Relaxed structures: Li2S

In Li2S, a fraction x of the S atoms was replaced by O. Every composition used one cell of 12 atoms with 4 of these sites, and the atoms and the lattice relaxed.

Li2S (Fm-3m), relaxed in AM05 (Quantum ESPRESSO):
{"group": "Fm-3m", "cell": {"a": 5.687}, "sites": [["Li", "8c", 0.25, 0.25, 0.25], ["S", "4a", 0, 0, 0]]}

Li2S (Fm-3m), relaxed in optB88-vdW (SIESTA):
{"group": "Fm-3m", "cell": {"a": 5.743}, "sites": [["Li", "8c", 0.25, 0.25, 0.25], ["S", "4a", 0, 0, 0]]}

Li8S3O (Pm-3m), relaxed in AM05 (Quantum ESPRESSO):
{"group": "Pm-3m", "cell": {"a": 5.437}, "sites": [["Li", "8g", 0.234, 0.234, 0.234], ["O", "1a", 0, 0, 0], ["S", "3c", 0, 0.5, 0.5]]}

Li8S3O (Pm-3m), relaxed in optB88-vdW (SIESTA):
{"group": "Pm-3m", "cell": {"a": 5.503}, "sites": [["Li", "8g", 0.2345, 0.2345, 0.2345], ["O", "1a", 0, 0, 0], ["S", "3c", 0, 0.5, 0.5]]}

Li4SO (P4/mmm), relaxed in AM05 (Quantum ESPRESSO):
{"group": "P4/mmm", "cell": {"a": 3.628, "c": 5.288}, "sites": [["Li", "4i", 0, 0.5, 0.2198], ["O", "1a", 0, 0, 0], ["S", "1d", 0.5, 0.5, 0.5]]}

Li4SO (P4/mmm), relaxed in optB88-vdW (SIESTA):
{"group": "P4/mmm", "cell": {"a": 3.678, "c": 5.343}, "sites": [["Li", "4i", 0, 0.5, 0.2207], ["O", "1a", 0, 0, 0], ["S", "1d", 0.5, 0.5, 0.5]]}

Li8SO3 (Pm-3m), relaxed in AM05 (Quantum ESPRESSO):
{"group": "Pm-3m", "cell": {"a": 4.912}, "sites": [["Li", "8g", 0.2358, 0.2358, 0.2358], ["O", "3d", 0, 0, 0.5], ["S", "1b", 0.5, 0.5, 0.5]]}

Li8SO3 (Pm-3m), relaxed in optB88-vdW (SIESTA):
{"group": "Pm-3m", "cell": {"a": 4.974}, "sites": [["Li", "8g", 0.2362, 0.2362, 0.2362], ["O", "3d", 0, 0, 0.5], ["S", "1b", 0.5, 0.5, 0.5]]}

Li2O (Fm-3m), relaxed in AM05 (Quantum ESPRESSO):
{"group": "Fm-3m", "cell": {"a": 4.605}, "sites": [["Li", "8c", 0.25, 0.25, 0.25], ["O", "4a", 0, 0, 0]]}

Li2O (Fm-3m), relaxed in optB88-vdW (SIESTA):
{"group": "Fm-3m", "cell": {"a": 4.675}, "sites": [["Li", "8c", 0.25, 0.25, 0.25], ["O", "4a", 0, 0, 0]]}
